Monoclinic Pb6Sn4Se4TeS5 from first principles

This crystal was modelled from Pb3Sn2Se2Te3 (R3m; itself made from PbTe by substitution) by replacing 83.3% of the Te by S in an ordered pattern.

The geometry is from PBEsol (VASP, 450 eV cutoff) under symmetry constraints. Values from the machine-learned potential PET-OMAD-S follow a separate relaxation.

Computing times, on virtual CPUs of a shared Intel Xeon server
Method | k-points | One run
PBEsol (VASP) | 5×3×1 | 8.5 min on 1 CPU
r2SCAN (VASP) | 5×3×1 | 7.8 min on 2 CPUs
r2SCAN-L (VASP) | 5×3×1 | 4.6 min on 2 CPUs
HSE06 (VASP) | 3×2×1 | 3.1 min on 16 CPUs
PET-OMAD-S | n/a | under 1 s on 1 CPU
One run is the wall time to compute the 20-atom cell from scratch, at fixed geometry with those k-points, plus any analysis of its bands, orbitals and charges, which differs between methods.

The formation energy's elemental references include the S8 molecule.

The crystal is monoclinic (Pm). Its primitive cell in POSCAR format:
Pb6Sn4Se4TeS5
1.0
-2.1167 -3.6663 0
-6.3294 3.6543 0.0114
2.133 -1.2315 -17.281
Se Sn S Te Pb
4 4 5 1 6
Direct
0.5 0.8973 0.1972
0 0.4004 0.2074
0.5 0.0974 0.7992
0 0.5926 0.7971
0 0.0947 0.2952
0.5 0.6223 0.3073
0.5 0.9933 0.5055
0 0.5285 0.5052
0 0.9967 0.0008
0.5 0.4972 0.999
0 0.7932 0.4052
0 0.1868 0.5925
0.5 0.6986 0.5999
0.5 0.2997 0.4029
0 0.6971 0.0945
0.5 0.2037 0.0982
0 0.9031 0.695
0.5 0.3955 0.6922
0 0.3011 0.9029
0.5 0.8007 0.9028

Property | Method and value
Formation energy (eV/atom) | PBEsol gives −0.479, PET-OMAD-S gives −0.478
Volume per atom (Å³) | PBEsol gives 26.73, PET-OMAD-S gives 26.71

It has no band gap in PBEsol.

At 0 K, PET-OMAD-S finds a vibration that is very soft or unstable. Its PBEsol energy of mixing from Pb3Sn2Se2Te3 and Pb3Sn2Se2S3 in the R3m structure is +7 meV/atom.